Relaxed structures: SrPd2GeP

In SrPd2GeP, every Ge atom was replaced by Ga or Sn. Each began in the structure of SrPd2GeP, and the atoms and the lattice relaxed within its symmetry.

SrPd2GeP (I4mm), relaxed in PBEsol (VASP):
{"group": "I4mm", "cell": {"a": 4.29, "c": 9.924}, "sites": [["Ge", "2a", 0, 0, 0.6216], ["P", "2a", 0, 0, 0.3758], ["Pd", "4b", 0, 0.5, 0.2561], ["Sr", "2a", 0, 0, 0.9996]]}

SrPd2GaP (I4mm), relaxed in PBEsol (VASP):
{"group": "I4mm", "cell": {"a": 4.287, "c": 10.0}, "sites": [["Ga", "2a", 0, 0, 0.6228], ["P", "2a", 0, 0, 0.3728], ["Pd", "4b", 0, 0.5, 0.2576], ["Sr", "2a", 0, 0, 0.9984]]}

SrPd2SnP (I4mm), relaxed in PBEsol (VASP):
{"group": "I4mm", "cell": {"a": 4.418, "c": 10.294}, "sites": [["P", "2a", 0, 0, 0.3634], ["Pd", "4b", 0, 0.5, 0.2646], ["Sn", "2a", 0, 0, 0.6206], ["Sr", "2a", 0, 0, 0.9959]]}

SrPd2SnP (I4mm), held on the lattice of SrPd2GeP, relaxed in r2SCAN (VASP):
{"group": "I4mm", "cell": {"a": 4.329, "c": 9.998}, "sites": [["P", "2a", 0, 0, 0.3672], ["Pd", "4b", 0, 0.5, 0.2637], ["Sn", "2a", 0, 0, 0.6177], ["Sr", "2a", 0, 0, 0.9967]]}

SrPd2SnP (I4mm), held on the lattice of SrPd2GeP, relaxed in PBEsol (VASP):
{"group": "I4mm", "cell": {"a": 4.29, "c": 9.924}, "sites": [["P", "2a", 0, 0, 0.366], ["Pd", "4b", 0, 0.5, 0.2645], ["Sn", "2a", 0, 0, 0.6169], ["Sr", "2a", 0, 0, 0.9973]]}
